Relaxed structures: CuPN2

In CuPN2, every Cu atom was replaced by Ag or Au. Each began in the structure of CuPN2, and the atoms and the lattice relaxed within its symmetry.

CuPN2 (I-42d), relaxed in r2SCAN+rVV10 (VASP):
{"group": "I-42d", "cell": {"a": 4.449, "c": 7.666}, "sites": [["Cu", "4a", 0, 0, 0], ["N", "8d", 0.1656, 0.75, 0.625], ["P", "4b", 0, 0, 0.5]]}

CuPN2 (I-42d), relaxed in BLYP (SIESTA):
{"group": "I-42d", "cell": {"a": 4.588, "c": 7.828}, "sites": [["Cu", "4a", 0, 0, 0], ["N", "8d", 0.166, 0.75, 0.625], ["P", "4b", 0, 0, 0.5]]}

AgPN2 (I-42d), relaxed in r2SCAN (VASP):
{"group": "I-42d", "cell": {"a": 4.862, "c": 7.434}, "sites": [["Ag", "4a", 0, 0, 0], ["N", "8d", 0.1204, 0.75, 0.625], ["P", "4b", 0, 0, 0.5]]}

AgPN2 (I-42d), relaxed in TM (VASP):
{"group": "I-42d", "cell": {"a": 4.869, "c": 7.398}, "sites": [["Ag", "4a", 0, 0, 0], ["N", "8d", 0.1235, 0.75, 0.625], ["P", "4b", 0, 0, 0.5]]}

AgPN2 (I-42d), relaxed in r2SCAN+rVV10 (VASP):
{"group": "I-42d", "cell": {"a": 4.85, "c": 7.421}, "sites": [["Ag", "4a", 0, 0, 0], ["N", "8d", 0.1218, 0.75, 0.625], ["P", "4b", 0, 0, 0.5]]}

AgPN2 (I-42d), relaxed in BLYP (SIESTA):
{"group": "I-42d", "cell": {"a": 4.997, "c": 7.619}, "sites": [["Ag", "4a", 0, 0, 0], ["N", "8d", 0.123, 0.75, 0.625], ["P", "4b", 0, 0, 0.5]]}

AuPN2 (I-42d), unstable to distortion according to a learned potential, relaxed in PBEsol (VASP):
{"group": "I-42d", "cell": {"a": 4.795, "c": 7.682}, "sites": [["Au", "4a", 0, 0, 0], ["N", "8d", 0.1255, 0.75, 0.625], ["P", "4b", 0, 0, 0.5]]}

AuPN2 (I-42d), unstable to distortion according to a learned potential, relaxed in BLYP (SIESTA):
{"group": "I-42d", "cell": {"a": 4.989, "c": 7.763}, "sites": [["Au", "4a", 0, 0, 0], ["N", "8d", 0.119, 0.75, 0.625], ["P", "4b", 0, 0, 0.5]]}
